Crystal record: YWF6 (Fm-3m)

This crystal was derived from ScWF6 (R-3) by replacing Sc by Y.

We optimised the atoms and lattice with plane-wave r2SCAN in our DFT code, keeping the symmetry. For comparison we relaxed it with the hybrid HSE06 (our DFT code), PBEsol (our DFT code) and r2SCAN+SOC (our DFT code).

Computing times, on virtual CPUs of a shared AMD EPYC server
Method | k-points | One run
r2SCAN (our DFT code) | 9×9×9 | 35 s on 1 CPU
PBEsol (our DFT code) | 9×9×9 | 18 s on 1 CPU
OFR2 (VASP) | 9×9×9 | not given
r2SCAN+SOC (our DFT code) | 9×9×9 | 91 s on 2 CPUs
HSE06 (our DFT code) | 7×7×7 | 77 s on 6 CPUs
One run is the wall time to compute the 8-atom cell from scratch, at fixed geometry with those k-points, plus any analysis of its bands, orbitals and charges, which differs between methods.

HSE06 tends to make a metal's bands too wide and its moments too large, so a GGA is often nearer to measurement. The density of states is a broadened average over interpolated bands, and can be 20% or more from the value at the Fermi level itself. A review of the runs doubts the highest phonon at Γ from HSE06 (our DFT code), as the result may have an error that comes from the set-up or the analysis.

The crystal is cubic, Fm-3m (No. 225), with a = 8.421 Å. Its sites are F 24e (0, 0, 0.258); Y 4a (0, 0, 0); W 4b (0, 0, 1/2).

Property | r2SCAN | HSE06 | PBEsol | r2SCAN+SOC
Formation energy (eV/atom) | −3.040 | −2.865 | −2.815 | −3.077
Volume per atom (Å³) | 18.66 | 18.62 | 18.40 | 18.75
Bulk modulus (GPa) | n/a | n/a | 93 | n/a
Density of states at E_F (states/eV per atom) | 1.69 | 1.55 | 1.58 | 1.12
Shear modulus (GPa) | n/a | n/a | 24 | n/a
Highest phonon at Γ (cm⁻¹) | 605 | 469 | 597 | n/a

It has no band gap in r2SCAN, and the states at the Fermi level are mainly W d. It has none in HSE06 either.

At 0 K, r2SCAN finds no imaginary vibration at the zone centre, though HSE06 finds it unstable, with imaginary vibration at the zone centre (down to 1477i cm⁻¹).